Relaxed structures: KNbS2

In KNbS2, every K atom was replaced by Na or Cs. Each began in the structure of KNbS2, and the atoms and the lattice relaxed within its symmetry.

NaNbS2 (P-6m2), relaxed in r2SCAN (VASP):
{"group": "P-6m2", "cell": {"a": 3.405, "c": 7.133}, "sites": [["Na", "1a", 0, 0, 0], ["Nb", "1b", 0, 0, 0.5], ["S", "2h", "1/3", "2/3", 0.2819]]}
